Relaxed structures: ScB2

In ScB2, a fraction x of the Sc atoms was replaced by Al. Every composition used one cell of 12 atoms with 4 of these sites, and the atoms and the lattice relaxed.

ScB2 (P6/mmm), relaxed in OFR2 (VASP):
{"group": "P6/mmm", "cell": {"a": 3.145, "c": 3.513}, "sites": [["B", "2d", "1/3", "2/3", 0.5], ["Sc", "1a", 0, 0, 0]]}

Sc3AlB8 (P6/mmm), relaxed in PBEsol (VASP):
{"group": "P6/mmm", "cell": {"a": 6.183, "c": 3.423}, "sites": [["Al", "1a", 0, 0, 0], ["B", "2d", "1/3", "2/3", 0.5], ["B", "6m", 0.1659, 0.3319, 0.5], ["Sc", "3f", 0, 0.5, 0]]}

ScAlB4 (Pmmm), relaxed in r2SCAN (VASP):
{"group": "Pmmm", "cell": {"a": 3.091, "b": 3.392, "c": 5.262}, "sites": [["Al", "1d", 0.5, 0, 0.5], ["B", "2r", 0, 0.5, 0.3372], ["B", "2t", 0.5, 0.5, 0.1719], ["Sc", "1a", 0, 0, 0]]}

ScAlB4 (Pmmm), relaxed in PBEsol (VASP):
{"group": "Pmmm", "cell": {"a": 3.083, "b": 3.364, "c": 5.245}, "sites": [["Al", "1d", 0.5, 0, 0.5], ["B", "2r", 0, 0.5, 0.3365], ["B", "2t", 0.5, 0.5, 0.171], ["Sc", "1a", 0, 0, 0]]}

ScAlB4 (Pmmm), relaxed in LDA (GPAW):
{"group": "Pmmm", "cell": {"a": 3.054, "b": 3.327, "c": 5.193}, "sites": [["Al", "1d", 0.5, 0, 0.5], ["B", "2r", 0, 0.5, 0.3364], ["B", "2t", 0.5, 0.5, 0.1708], ["Sc", "1a", 0, 0, 0]]}

ScAlB4 (Pmmm), relaxed in OFR2 (VASP):
{"group": "Pmmm", "cell": {"a": 3.096, "b": 3.392, "c": 5.262}, "sites": [["Al", "1d", 0.5, 0, 0.5], ["B", "2r", 0, 0.5, 0.3368], ["B", "2t", 0.5, 0.5, 0.1713], ["Sc", "1a", 0, 0, 0]]}

ScAl3B8 (P6/mmm), relaxed in PBEsol (VASP):
{"group": "P6/mmm", "cell": {"a": 6.048, "c": 3.303}, "sites": [["Al", "3f", 0, 0.5, 0], ["B", "2d", "1/3", "2/3", 0.5], ["B", "6m", 0.1689, 0.3378, 0.5], ["Sc", "1a", 0, 0, 0]]}
